Relaxed structures: RhPtCu4

Films of RhPtCu4 were cut with (110) or (101) faces. Each has the bulk's composition, and bare surfaces. The in-plane lattice was held at the bulk's, and all atoms relaxed.

RhPtCu4 (P4/mmm), relaxed in PBEsol (VASP):
{"group": "P4/mmm", "cell": {"a": 2.708, "c": 10.151}, "sites": [["Cu", "2g", 0, 0, 0.3243], ["Cu", "2h", 0.5, 0.5, 0.1693], ["Pt", "1d", 0.5, 0.5, 0.5], ["Rh", "1a", 0, 0, 0]]}

The (110) surface of RhPtCu4 (P4/mmm), 7.7 Å film, relaxed in r2SCAN (VASP):
24
Lattice="10.1031 0 0 0 3.8679 0 0 0 18.7453" pbc="T T F"
Cu 1.725 0 6.533
Pt 5.052 0 6.489
Cu 8.378 0 6.533
Rh 0 1.934 6.548
Cu 3.267 1.934 6.516
Cu 6.836 1.934 6.516
Rh 0 0 8.39
Cu 3.282 0 8.399
Cu 6.821 0 8.399
Cu 1.721 1.934 8.434
Pt 5.052 1.934 8.396
Cu 8.382 1.934 8.434
Cu 1.721 0 10.311
Pt 5.052 0 10.35
Cu 8.382 0 10.311
Cu 3.282 1.934 10.346
Cu 6.821 1.934 10.346
Rh 0 1.934 10.355
Rh 0 0 12.198
Cu 3.267 0 12.23
Cu 6.836 0 12.23
Cu 1.725 1.934 12.212
Cu 8.378 1.934 12.212
Pt 5.052 1.934 12.257

The (110) surface of RhPtCu4 (P4/mmm), 7.7 Å film, relaxed in PBEsol (VASP):
24
Lattice="10.1509 0 0 0 3.8302 0 0 0 18.7453" pbc="T T F"
Pt 5.075 0 6.511
Cu 3.29 1.915 6.541
Cu 6.861 1.915 6.541
Cu 1.73 0 6.56
Cu 8.421 0 6.56
Rh 0 1.915 6.58
Rh 0 0 8.398
Cu 3.306 0 8.41
Cu 6.845 0 8.41
Cu 1.73 1.915 8.443
Pt 5.075 1.915 8.402
Cu 8.421 1.915 8.443
Cu 1.73 0 10.302
Pt 5.075 0 10.344
Cu 8.421 0 10.302
Rh 0 1.915 10.347
Cu 3.306 1.915 10.336
Cu 6.845 1.915 10.336
Rh 0 0 12.165
Cu 3.29 0 12.204
Cu 6.861 0 12.204
Cu 1.73 1.915 12.185
Pt 5.075 1.915 12.235
Cu 8.421 1.915 12.185

The (101) surface of RhPtCu4 (P4/mmm), 10.5 Å film, relaxed in r2SCAN (VASP):
24
Lattice="10.4667 0 0 0 2.735 0 0 0 22.5811" pbc="T T F"
Cu 1.247 1.368 6.637
Cu 6.696 0 6.682
Rh 9.66 0 7.298
Pt 4.584 1.368 7.294
Cu 2.547 0 8.173
Cu 7.785 1.368 8.348
Cu 0.606 1.368 9.043
Cu 5.866 0 9.127
Rh 9.14 0 10.022
Pt 3.829 1.368 9.999
Cu 1.728 0 10.795
Cu 7.06 1.368 10.801
Cu 5.26 0 11.787
Cu 10.396 1.368 11.78
Rh 8.316 0 12.559
Pt 3.16 1.368 12.582
Cu 1.123 0 13.454
Cu 6.382 1.368 13.538
Cu 9.67 1.368 14.233
Cu 4.442 0 14.408
Rh 7.795 0 15.283
Pt 2.404 1.368 15.287
Cu 0.293 0 15.899
Cu 5.742 1.368 15.945

The (101) surface of RhPtCu4 (P4/mmm), 10.5 Å film, relaxed in PBEsol (VASP):
24
Lattice="10.506 0 0 0 2.7083 0 0 0 22.5811" pbc="T T F"
Cu 6.682 0 6.708
Cu 1.2 1.354 6.675
Rh 9.661 0 7.341
Pt 4.577 1.354 7.328
Cu 2.533 0 8.193
Cu 7.779 1.354 8.369
Cu 0.585 1.354 9.07
Cu 5.869 0 9.15
Rh 9.15 0 10.027
Pt 3.834 1.354 10.002
Cu 1.751 0 10.801
Cu 7.08 1.354 10.821
Cu 5.264 0 11.78
Cu 10.441 1.354 11.76
Rh 8.371 0 12.554
Pt 3.181 1.354 12.579
Cu 1.146 0 13.431
Cu 6.43 1.354 13.511
Cu 9.742 1.354 14.212
Cu 4.482 0 14.388
Rh 7.86 0 15.24
Pt 2.438 1.354 15.253
Cu 0.333 0 15.873
Cu 5.815 1.354 15.906
